Computed properties of Gd3Rb2TlS6 (C2/m)

This crystal was derived from GdTlS2 (R-3m) by replacing 66.7% of the Tl by Rb in an ordered pattern.

The geometry is from PBEsol (our DFT code, 420 eV cutoff) under symmetry constraints. Values from the hybrid HSE06 (our DFT code) follow a separate relaxation.

Computing times, on virtual CPUs of a shared AMD EPYC server
Method | k-points | One run
PBEsol (our DFT code) | 4×4×3 | 86 s on 1 CPU
r2SCAN (our DFT code) | 4×4×3 | 76 s on 2 CPUs
B1WC (VASP) | 2×2×2 | not given
HSE06 (our DFT code) | 3×3×2 | 94 s on 2 CPUs
One run is the wall time to compute the 12-atom cell from scratch, at fixed geometry with those k-points, plus any analysis of its bands, orbitals and charges, which differs between methods. Semilocal runs correct the energies, forces and stresses of HSE06 (our DFT code) for a coarse k-mesh, and a single run's time leaves them out.

Spin-orbit coupling is left out of the properties listed below, though the crystal holds Tl. The formation energy's elemental references include the S8 molecule. PBEsol: Without U the 4f levels lie too near the Fermi level. HSE06: An open 4f shell can settle in one of several states, which need not be the lowest. The HSE06 k-mesh is coarse, which can put its gap about 0.05 eV off. Bulk Gd3Rb2TlS6 was computed with parallel spins. At its relaxed geometry under PBEsol, the lower of two antiparallel starts ends within 15 meV per magnetic atom, so the true order is left open.

The crystal is monoclinic (C2/m). Its primitive cell in POSCAR format:
Gd3Rb2TlS6
1.0
0.0003 7.0026 -0.0001
6.0646 -3.501 -0.0001
-2.0214 -1.1671 -7.4848
S Gd Tl Rb
6 3 1 2
Direct
0.7705 0.7705 0.3031
0.1009 0.4314 0.3029
0.4314 0.1009 0.3029
0.5686 0.8991 0.6971
0.8991 0.5686 0.6971
0.2295 0.2295 0.6969
0.1664 0.8336 0.5
0.5 0.5 0.5
0.8336 0.1664 0.5
0 0 0
0.3333 0.6667 0
0.6667 0.3333 0

At 0 K, PBEsol finds no imaginary vibration at the zone centre.

Property | Method and value
Band gap (eV) | PBEsol gives 1.67, HSE06 gives 2.90
Formation energy (eV/atom) | PBEsol gives −1.777, HSE06 gives −1.891
Spin moment per atom (μB) | PBEsol gives 1.75, HSE06 gives 1.75
Volume per atom (Å³) | PBEsol gives 26.49, HSE06 gives 27.73

In PBEsol the valence edge is mainly S p and Tl s; the conduction edge is mainly Gd f.